Relaxed structures: TaNbC2

One point defect at a time was put into TaNbC2: C vacancy (site 1 of 5); C vacancy (site 3 of 5); Ta vacancy (site 2 of 2). The perfect cell has 32 atoms. Its lattice was held, and the atoms relaxed.

TaNbC2 (P-1), relaxed in r2SCAN:
{"group": "P-1", "cell": {"a": 3.163, "b": 5.476, "c": 10.485, "alpha": 95.0, "beta": 98.67, "gamma": 90.0}, "sites": [["C", "1a", 0, 0, 0], ["C", "1e", 0.5, 0.5, 0], ["C", "2i", 0.1252, 0.3752, 0.2503], ["C", "2i", 0.2505, 0.7554, 0.501], ["C", "2i", 0.3752, 0.1253, 0.7503], ["Nb", "2i", 0.3115, 0.4388, 0.6232], ["Nb", "2i", 0.438, 0.8108, 0.8761], ["Ta", "2i", 0.0626, 0.6869, 0.1251], ["Ta", "2i", 0.1869, 0.0626, 0.3744]]}

TaNbC2 (P-1), relaxed in PBEsol:
{"group": "P-1", "cell": {"a": 3.144, "b": 5.442, "c": 10.424, "alpha": 85.0, "beta": 81.33, "gamma": 90.0}, "sites": [["C", "1a", 0, 0, 0], ["C", "1e", 0.5, 0.5, 0], ["C", "2i", 0.1251, 0.3752, 0.7498], ["C", "2i", 0.2504, 0.7541, 0.4992], ["C", "2i", 0.3751, 0.1253, 0.2498], ["Nb", "2i", 0.312, 0.4383, 0.3763], ["Nb", "2i", 0.4378, 0.8115, 0.1245], ["Ta", "2i", 0.0625, 0.6871, 0.875], ["Ta", "2i", 0.1873, 0.0627, 0.6257]]}

A neutral C vacancy (site 1 of 5) in TaNbC2 (P-1), 32-atom cell, relaxed in r2SCAN:
31
Lattice="0 6.3251 0 0.4824 3.1626 -5.4548 -10.3652 -1.5813 0.0006" pbc="T T T"
C 0.481 3.164 -5.453
Ta -6.069 4.779 -5.136
Ta -6.064 7.869 -5.137
C -2.174 4.742 -4.769
C -2.178 7.907 -4.771
Nb -8.654 3.165 -4.427
Nb -8.647 6.33 -4.407
C -4.829 6.325 -4.116
Ta -0.982 6.322 -3.765
Ta -0.984 3.162 -3.749
C -7.466 1.585 -3.408
C -7.461 4.742 -3.405
Nb -3.588 1.55 -3.043
Nb -3.59 4.779 -3.043
C -10.118 0.002 -2.727
C 0.241 4.742 -2.731
Nb -6.294 3.163 -2.357
Nb -6.237 6.323 -2.387
C -2.424 3.164 -2.051
C -2.453 6.324 -2.05
Ta -8.895 1.57 -1.715
Ta -8.907 4.759 -1.713
C -5.055 1.576 -1.335
C -5.055 4.749 -1.335
Nb -1.235 1.596 -1.014
Nb -1.22 4.723 -1.015
C -7.707 -0.001 -0.684
C -7.676 3.163 -0.681
Ta -3.81 0 -0.385
Ta -3.875 3.163 -0.344
C -0.008 3.161 0

A neutral C vacancy (site 1 of 5) in TaNbC2 (P-1), 32-atom cell, relaxed in PBEsol:
31
Lattice="0 6.288 0 0.4793 3.144 -5.4207 -10.3052 -1.572 0.0001" pbc="T T T"
C 0.478 3.146 -5.418
Ta -6.031 4.751 -5.104
Ta -6.028 7.823 -5.106
C -2.164 4.714 -4.74
C -2.168 7.861 -4.742
Nb -8.603 3.145 -4.399
Nb -8.6 6.293 -4.384
C -4.8 6.288 -4.084
Ta -0.98 3.144 -3.726
Ta -0.975 6.285 -3.739
C -7.42 1.576 -3.387
C -7.417 4.713 -3.385
Nb -3.567 1.537 -3.023
Nb -3.568 4.753 -3.023
C -10.059 0.002 -2.711
C 0.239 4.714 -2.715
Nb -6.204 6.287 -2.372
Nb -6.26 3.144 -2.338
C -2.411 3.145 -2.039
C -2.436 6.287 -2.036
Ta -8.846 1.562 -1.703
Ta -8.856 4.729 -1.702
C -5.027 1.568 -1.334
C -5.028 4.72 -1.334
Nb -1.225 1.584 -1.009
Nb -1.212 4.699 -1.011
C -7.66 -0.001 -0.679
C -7.633 3.145 -0.677
Ta -3.79 -0.001 -0.382
Ta -3.85 3.144 -0.342
C -0.007 3.142 0.001

A neutral C vacancy (site 3 of 5) in TaNbC2 (P-1), 32-atom cell, relaxed in r2SCAN:
{"group": "P-1", "cell": {"a": 6.324, "b": 6.324, "c": 10.485, "alpha": 90.0, "beta": 81.32, "gamma": 60.01}, "sites": [["C", "1a", 0, 0, 0], ["C", "1d", 0.5, 0, 0], ["C", "1e", 0.5, 0.5, 0], ["C", "2i", 0.0028, 0.7518, 0.499], ["C", "2i", 0.2492, 0.3746, 0.2497], ["C", "2i", 0.2498, 0.6257, 0.751], ["C", "2i", 0.25, 0.1257, 0.7507], ["C", "2i", 0.2507, 0.8737, 0.2458], ["C", "2i", 0.4974, 0.7477, 0.5016], ["Nb", "2i", 0.1241, 0.4378, 0.6258], ["Nb", "2i", 0.126, 0.6892, 0.1269], ["Nb", "2i", 0.3753, 0.8134, 0.8775], ["Nb", "2i", 0.3765, 0.065, 0.3735], ["Ta", "2i", 0.1278, 0.1796, 0.1284], ["Ta", "2i", 0.1278, 0.937, 0.6269], ["Ta", "2i", 0.3763, 0.559, 0.3719], ["Ta", "2i", 0.3839, 0.308, 0.8713]]}

A neutral C vacancy (site 3 of 5) in TaNbC2 (P-1), 32-atom cell, relaxed in PBEsol:
{"group": "P-1", "cell": {"a": 6.285, "b": 6.285, "c": 10.424, "alpha": 90.0, "beta": 98.68, "gamma": 119.97}, "sites": [["C", "1a", 0, 0, 0], ["C", "1d", 0.5, 0, 0], ["C", "1e", 0.5, 0.5, 0], ["C", "2i", 0.0021, 0.2488, 0.5007], ["C", "2i", 0.2493, 0.6253, 0.7506], ["C", "2i", 0.2496, 0.3745, 0.2488], ["C", "2i", 0.2498, 0.8742, 0.249], ["C", "2i", 0.2508, 0.1261, 0.754], ["C", "2i", 0.498, 0.2518, 0.4987], ["Nb", "2i", 0.124, 0.5621, 0.3738], ["Nb", "2i", 0.1265, 0.3101, 0.8728], ["Nb", "2i", 0.3752, 0.1869, 0.1228], ["Nb", "2i", 0.3763, 0.9353, 0.6264], ["Ta", "2i", 0.1273, 0.0628, 0.3732], ["Ta", "2i", 0.1279, 0.8203, 0.8717], ["Ta", "2i", 0.3762, 0.4406, 0.6279], ["Ta", "2i", 0.384, 0.692, 0.1285]]}

A neutral Ta vacancy (site 2 of 2) in TaNbC2 (P-1), 32-atom cell, relaxed in r2SCAN:
31
Lattice="0 6.3251 0 0.4824 3.1626 -5.4548 -10.3652 -1.5813 0.0006" pbc="T T T"
C -9.871 7.906 -5.454
C 0.445 6.325 -5.41
Ta -6.094 4.741 -5.163
Ta -5.939 7.911 -5.105
C -2.162 4.735 -4.774
C -2.164 7.914 -4.776
Nb -8.68 3.161 -4.426
Nb -8.679 6.327 -4.428
C -4.836 3.174 -4.114
C -4.832 6.315 -4.112
Ta -1.059 6.322 -3.756
Ta -0.911 3.164 -3.706
C -7.435 1.581 -3.447
C -7.483 4.744 -3.408
Nb -3.689 4.737 -3.07
Nb -3.623 1.594 -3.045
C 0.214 4.784 -2.753
C 0.214 7.869 -2.752
Nb -6.349 3.127 -2.377
Nb -6.319 6.361 -2.374
C -2.394 3.165 -2.045
C -2.407 6.323 -2.037
Ta -8.915 4.744 -1.702
C -5.073 1.579 -1.34
C -5.056 4.745 -1.348
Nb -1.107 1.62 -1.038
Nb -1.14 4.705 -1.044
C -7.69 -0.041 -0.658
C -7.69 3.201 -0.66
Ta -3.849 3.152 -0.358
Ta -3.79 0.006 -0.339

A neutral Ta vacancy (site 2 of 2) in TaNbC2 (P-1), 32-atom cell, relaxed in PBEsol:
31
Lattice="0 6.288 0 0.4793 3.144 -5.4207 -10.3052 -1.572 0.0001" pbc="T T T"
C 0.454 6.288 -5.387
C -9.815 7.86 -5.42
Ta -6.051 4.714 -5.122
Ta -5.921 7.863 -5.074
C -2.148 4.709 -4.743
C -2.151 7.866 -4.745
Nb -8.629 3.143 -4.4
Nb -8.629 6.289 -4.402
C -4.808 3.152 -4.085
C -4.805 6.28 -4.082
Ta -0.912 3.145 -3.689
Ta -1.036 6.286 -3.733
C -7.405 1.572 -3.417
C -7.439 4.716 -3.388
Nb -3.602 1.581 -3.033
Nb -3.654 4.71 -3.05
C 0.223 4.746 -2.729
C 0.223 7.832 -2.728
Nb -6.298 3.114 -2.363
Nb -6.276 6.317 -2.362
C -2.381 3.147 -2.032
C -2.391 6.286 -2.027
Ta -8.865 4.716 -1.693
C -5.044 1.569 -1.337
C -5.032 4.718 -1.343
Nb -1.117 1.604 -1.029
Nb -1.142 4.685 -1.033
C -7.655 -0.031 -0.66
C -7.654 3.173 -0.662
Ta -3.827 3.136 -0.351
Ta -3.781 0.005 -0.338
